Computed properties of Ca6Mg2Cu3Ag (I4mm)

Ca6Mg2Cu3Ag was modelled from Ca3MgAg2 (P4/mmm) by replacing 75% of the Ag by Cu in an ordered pattern.

Structure relaxed by r2SCAN in our DFT code. Relaxed separately: PBEsol (our DFT code), the machine-learned potential PET-OMat-S and BEEF-vdW (VASP).

Computing times, on virtual CPUs of a shared AMD EPYC server
Method | k-points | One run
r2SCAN (our DFT code) | 6×6×6 | 2.1 min on 1 CPU
PBEsol (our DFT code) | 6×6×6 | 75 s on 1 CPU
BEEF-vdW (VASP) | 6×6×6 | not given
r2SCAN+SOC (our DFT code) | 6×6×6 | 2.1 min on 4 CPUs
PET-OMat-S | n/a | under 1 s on 1 CPU
One run is the wall time to compute the 12-atom cell from scratch, at fixed geometry with those k-points, plus any analysis of its bands, orbitals and charges, which differs between methods.

BEEF-vdW is a GGA with nonlocal correlation for dispersion forces, fitted with surface chemistry in mind. The density of states is a broadened average over interpolated bands, and can be 20% or more from the value at the Fermi level itself.

Property | Method and value
Formation energy (eV/atom) | r2SCAN gives −0.058, PBEsol gives −0.066, PET-OMat-S gives −0.091, BEEF-vdW gives −0.126
Volume per atom (Å³) | r2SCAN gives 25.62, PBEsol gives 24.74, PET-OMat-S gives 25.91, BEEF-vdW gives 26.77
Bulk modulus (GPa) | PBEsol gives 34, PET-OMat-S gives 30
Density of states within 0.4 eV of E_F (states/eV per atom) | r2SCAN gives 0.69, PBEsol gives 0.73, BEEF-vdW gives 0.75
Shear modulus (GPa) | PBEsol gives 17, PET-OMat-S gives 15
Debye temperature from elasticity (K) | PBEsol gives 261, PET-OMat-S gives 245

It has no band gap in r2SCAN.

At 0 K, r2SCAN finds no imaginary vibration at the zone centre. Its r2SCAN energy of mixing from Ca3MgAg2 and Ca3MgCu2 in the P4/mmm structure is +4 meV/atom.

The crystal is tetragonal (I4mm). Its primitive cell in extended XYZ format, in Å:
12
Lattice="-3.566 3.566 0 -3.566 -3.566 0 3.566 0 12.0866" pbc="T T T"
Mg -1.783 -1.783 6.02
Mg -1.783 1.783 6.016
Ca 0 0 0.055
Ca -3.566 0 0.055
Ca 0 0 3.564
Ca -3.566 0 3.564
Ca 0 0 8.469
Ca -3.566 0 8.469
Cu -1.783 -1.783 1.835
Cu -1.783 1.783 1.837
Cu -1.783 -1.783 10.267
Ag -1.783 1.783 10.283